Relaxed structures: ZrTa2C3

In ZrTa2C3, one Ta atom in 8 was replaced by Sc, Ti or W. All runs used one cell of 24 atoms, in which the atoms and the lattice relaxed.

Sc substituting for Ta in ZrTa2C3 (P-3m1), 1 in 8, relaxed in PBEsol (VASP):
{"group": "P3m1", "cell": {"a": 6.391, "c": 7.844}, "sites": [["C", "1a", 0, 0, 0.8218], ["C", "1b", "1/3", "2/3", 0.1784], ["C", "1c", "2/3", "1/3", 0.5005], ["C", "3d", 0.0002, 0.5001, 0.8219], ["C", "3d", 0.1689, 0.3378, 0.5023], ["C", "3d", 0.3405, 0.1703, 0.1759], ["Sc", "1a", 0, 0, 0.3376], ["Ta", "1b", "1/3", "2/3", 0.6669], ["Ta", "3d", 0.3325, 0.1662, 0.6613], ["Ta", "3d", 0.5006, 0.0012, 0.337], ["Zr", "1c", "2/3", "1/3", 0.9955], ["Zr", "3d", 0.1665, 0.3331, 0.0015]]}

Ti substituting for Ta in ZrTa2C3 (P-3m1), 1 in 8, relaxed in PBEsol (VASP):
{"group": "P3m1", "cell": {"a": 6.366, "c": 7.808}, "sites": [["C", "1a", 0, 0, 0.8219], ["C", "1b", "1/3", "2/3", 0.1782], ["C", "1c", "2/3", "1/3", 0.5001], ["C", "3d", 0.0004, 0.5002, 0.8218], ["C", "3d", 0.1656, 0.3312, 0.4988], ["C", "3d", 0.3326, 0.1663, 0.1791], ["Ta", "1b", "1/3", "2/3", 0.6634], ["Ta", "3d", 0.3319, 0.1659, 0.6601], ["Ta", "3d", 0.5002, 0.0004, 0.3381], ["Ti", "1a", 0, 0, 0.3383], ["Zr", "1c", "2/3", "1/3", 0.9988], ["Zr", "3d", 0.1663, 0.3326, 0.0019]]}

W substituting for Ta in ZrTa2C3 (P-3m1), 1 in 8, relaxed in PBEsol (VASP):
{"group": "P3m1", "cell": {"a": 6.365, "c": 7.807}, "sites": [["C", "1a", 0, 0, 0.8217], ["C", "1b", "1/3", "2/3", 0.1786], ["C", "1c", "2/3", "1/3", 0.4995], ["C", "3d", 0.0002, 0.5001, 0.8215], ["C", "3d", 0.1661, 0.3321, 0.4988], ["C", "3d", 0.3308, 0.1654, 0.1796], ["Ta", "1b", "1/3", "2/3", 0.6618], ["Ta", "3d", 0.0001, 0.5, 0.338], ["Ta", "3d", 0.3324, 0.1662, 0.661], ["W", "1a", 0, 0, 0.3374], ["Zr", "1c", "2/3", "1/3", 0.0019], ["Zr", "3d", 0.1664, 0.3327, 0.0008]]}
